Relaxed structures: GeS2

Shear strain was applied to GeS2 between [100] and [001]. The strain is the decrease of the right angle between them, in hundredths of a radian. Only the atoms relaxed in the strained cells.

GeS2 (P42/nmc), +1.2% shear strain between [100] and [001], relaxed in r2SCAN+D3(BJ) (VASP):
{"group": "P2_1/m", "cell": {"a": 3.472, "b": 3.472, "c": 10.99, "beta": 90.69}, "sites": [["Ge", "2e", 0.2554, 0.25, 0.7502], ["S", "2e", 0.2492, 0.75, 0.3777], ["S", "2e", 0.2589, 0.75, 0.878]]}

GeS2 (P42/nmc), +1.2% shear strain between [100] and [001], relaxed in rev-vdW-DF2 (Quantum ESPRESSO):
{"group": "P2_1/m", "cell": {"a": 3.501, "b": 3.501, "c": 10.885, "beta": 90.69}, "sites": [["Ge", "2e", 0.2547, 0.25, 0.7501], ["S", "2e", 0.25, 0.75, 0.3812], ["S", "2e", 0.2581, 0.75, 0.8813]]}

GeS2 (P42/nmc), +1.2% shear strain between [100] and [001], relaxed in LDA (GPAW):
{"group": "P2_1/m", "cell": {"a": 3.453, "b": 3.453, "c": 10.436, "beta": 90.69}, "sites": [["Ge", "2e", 0.256, 0.25, 0.75], ["S", "2e", 0.2487, 0.75, 0.3859], ["S", "2e", 0.2599, 0.75, 0.886]]}

GeS2 (P42/nmc), +2.4% shear strain between [100] and [001], relaxed in r2SCAN+D3(BJ) (VASP):
{"group": "P2_1/m", "cell": {"a": 3.472, "b": 3.472, "c": 10.991, "beta": 91.38}, "sites": [["Ge", "2e", 0.2583, 0.25, 0.7501], ["S", "2e", 0.251, 0.75, 0.3777], ["S", "2e", 0.2656, 0.75, 0.8779]]}

GeS2 (P42/nmc), +2.4% shear strain between [100] and [001], relaxed in rev-vdW-DF2 (Quantum ESPRESSO):
{"group": "P2_1/m", "cell": {"a": 3.502, "b": 3.501, "c": 10.886, "beta": 91.38}, "sites": [["Ge", "2e", 0.2598, 0.25, 0.7497], ["S", "2e", 0.2495, 0.75, 0.3816], ["S", "2e", 0.2667, 0.75, 0.881]]}

GeS2 (P42/nmc), +2.4% shear strain between [100] and [001], relaxed in LDA (GPAW):
{"group": "P2_1/m", "cell": {"a": 3.453, "b": 3.453, "c": 10.437, "beta": 91.38}, "sites": [["Ge", "2e", 0.2618, 0.25, 0.7497], ["S", "2e", 0.2476, 0.75, 0.3862], ["S", "2e", 0.2695, 0.75, 0.8857]]}

GeS2 (P42/nmc), +3.6% shear strain between [100] and [001], relaxed in r2SCAN+D3(BJ) (VASP):
{"group": "P2_1/m", "cell": {"a": 3.473, "b": 3.472, "c": 10.991, "beta": 92.06}, "sites": [["Ge", "2e", 0.2625, 0.25, 0.7491], ["S", "2e", 0.2512, 0.75, 0.3787], ["S", "2e", 0.274, 0.75, 0.877]]}

GeS2 (P42/nmc), +3.6% shear strain between [100] and [001], relaxed in rev-vdW-DF2 (Quantum ESPRESSO):
{"group": "P2_1/m", "cell": {"a": 3.502, "b": 3.501, "c": 10.887, "beta": 92.06}, "sites": [["Ge", "2e", 0.2663, 0.25, 0.7491], ["S", "2e", 0.2478, 0.75, 0.3822], ["S", "2e", 0.2764, 0.75, 0.8804]]}

GeS2 (P42/nmc), +3.6% shear strain between [100] and [001], relaxed in LDA (GPAW):
{"group": "P2_1/m", "cell": {"a": 3.453, "b": 3.453, "c": 10.438, "beta": 92.06}, "sites": [["Ge", "2e", 0.2683, 0.25, 0.7494], ["S", "2e", 0.246, 0.75, 0.3866], ["S", "2e", 0.2796, 0.75, 0.8854]]}

GeS2 (P42/nmc), +3.6% shear strain between [100] and [001], relaxed in r2SCAN+rVV10 (VASP):
{"group": "P2_1/m", "cell": {"a": 3.482, "b": 3.482, "c": 10.997, "beta": 92.06}, "sites": [["Ge", "2e", 0.2646, 0.25, 0.7495], ["S", "2e", 0.2494, 0.75, 0.3787], ["S", "2e", 0.2755, 0.75, 0.8778]]}
